Relaxed structures: Ge5SnN8

Biaxial strain was applied to Ge5SnN8 in the (100) plane. Positive strain is tensile. Indices refer to the conventional cell of the ordered crystal (Pm). On the hexagonal axes of the simpler crystal in which Sn and Ge aren't told apart, (100) is of the type {10-10}. The atoms and the rest of the lattice relaxed, so that the only stress is the imposed one.

Ge5SnN8 (Pm), -1% biaxial strain in the (100) plane, relaxed in PBE:
{"group": "Pm", "cell": {"a": 8.201, "b": 3.139, "c": 8.217, "beta": 118.71}, "sites": [["Ge", "1a", 0.2348, 0, 0.8385], ["Ge", "1a", 0.5968, 0, 0.7687], ["Ge", "1b", 0.4164, 0.5, 0.2387], ["Ge", "1b", 0.7534, 0.5, 0.1619], ["Ge", "1b", 0.8301, 0.5, 0.5909], ["N", "1a", 0.3423, 0, 0.6847], ["N", "1a", 0.3565, 0, 0.3152], ["N", "1a", 0.6799, 0, 0.0232], ["N", "1a", 0.9766, 0, 0.6602], ["N", "1b", 0.0055, 0.5, 0.2919], ["N", "1b", 0.2921, 0.5, 0.978], ["N", "1b", 0.6719, 0.5, 0.3353], ["N", "1b", 0.6777, 0.5, 0.7043], ["Sn", "1a", 0.1661, 0, 0.4085]]}

Ge5SnN8 (Pm), -0.5% biaxial strain in the (100) plane, relaxed in PBE:
{"group": "Pm", "cell": {"a": 8.208, "b": 3.154, "c": 8.242, "beta": 118.99}, "sites": [["Ge", "1a", 0.7685, 0, 0.596], ["Ge", "1a", 0.8373, 0, 0.2351], ["Ge", "1b", 0.1627, 0.5, 0.7533], ["Ge", "1b", 0.2382, 0.5, 0.4171], ["Ge", "1b", 0.5932, 0.5, 0.8304], ["N", "1a", 0.0242, 0, 0.6807], ["N", "1a", 0.3125, 0, 0.3557], ["N", "1a", 0.6632, 0, 0.9759], ["N", "1a", 0.6833, 0, 0.3418], ["N", "1b", 0.2943, 0.5, 0.0051], ["N", "1b", 0.3362, 0.5, 0.6721], ["N", "1b", 0.7042, 0.5, 0.6763], ["N", "1b", 0.9767, 0.5, 0.294], ["Sn", "1a", 0.4055, 0, 0.1663]]}

Ge5SnN8 (Pm), +0.5% biaxial strain in the (100) plane, relaxed in PBE:
{"group": "Pm", "cell": {"a": 8.186, "b": 3.186, "c": 8.313, "beta": 119.4}, "sites": [["Ge", "1a", 0.1736, 0, 0.4057], ["Ge", "1a", 0.5997, 0, 0.7645], ["Ge", "1b", 0.411, 0.5, 0.2467], ["Ge", "1b", 0.7668, 0.5, 0.1689], ["Ge", "1b", 0.8187, 0.5, 0.5814], ["N", "1a", 0.3398, 0, 0.6592], ["N", "1a", 0.3441, 0, 0.3181], ["N", "1a", 0.6938, 0, 0.0251], ["N", "1a", 0.9535, 0, 0.6454], ["N", "1b", 0.0302, 0.5, 0.3258], ["N", "1b", 0.2928, 0.5, 0.9952], ["N", "1b", 0.6654, 0.5, 0.3274], ["N", "1b", 0.6771, 0.5, 0.7028], ["Sn", "1a", 0.2334, 0, 0.8339]]}

Ge5SnN8 (Pm), +1% biaxial strain in the (100) plane, relaxed in PBE:
{"group": "Pm", "cell": {"a": 8.174, "b": 3.202, "c": 8.294, "beta": 118.94}, "sites": [["Ge", "1a", 0.1742, 0, 0.4066], ["Ge", "1a", 0.5987, 0, 0.7644], ["Ge", "1b", 0.4117, 0.5, 0.2467], ["Ge", "1b", 0.7688, 0.5, 0.1685], ["Ge", "1b", 0.8178, 0.5, 0.5805], ["N", "1a", 0.339, 0, 0.6598], ["N", "1a", 0.3447, 0, 0.3178], ["N", "1a", 0.6968, 0, 0.0255], ["N", "1a", 0.952, 0, 0.6455], ["N", "1b", 0.0314, 0.5, 0.3267], ["N", "1b", 0.2934, 0.5, 0.9952], ["N", "1b", 0.666, 0.5, 0.327], ["N", "1b", 0.6748, 0.5, 0.7015], ["Sn", "1a", 0.2308, 0, 0.8343]]}

Ge5SnN8 (Pm), +1% biaxial strain in the (100) plane, other dimensions held, relaxed in PBE:
{"group": "Pm", "cell": {"a": 8.218, "b": 3.202, "c": 8.353, "beta": 119.36}, "sites": [["Ge", "1a", 0.1747, 0, 0.4057], ["Ge", "1a", 0.5995, 0, 0.7658], ["Ge", "1b", 0.4106, 0.5, 0.2448], ["Ge", "1b", 0.7678, 0.5, 0.17], ["Ge", "1b", 0.8172, 0.5, 0.5818], ["N", "1a", 0.3395, 0, 0.659], ["N", "1a", 0.3422, 0, 0.3147], ["N", "1a", 0.6961, 0, 0.0265], ["N", "1a", 0.9517, 0, 0.6472], ["N", "1b", 0.0312, 0.5, 0.3274], ["N", "1b", 0.2969, 0.5, 0.9939], ["N", "1b", 0.6655, 0.5, 0.3279], ["N", "1b", 0.6754, 0.5, 0.7027], ["Sn", "1a", 0.2319, 0, 0.8325]]}
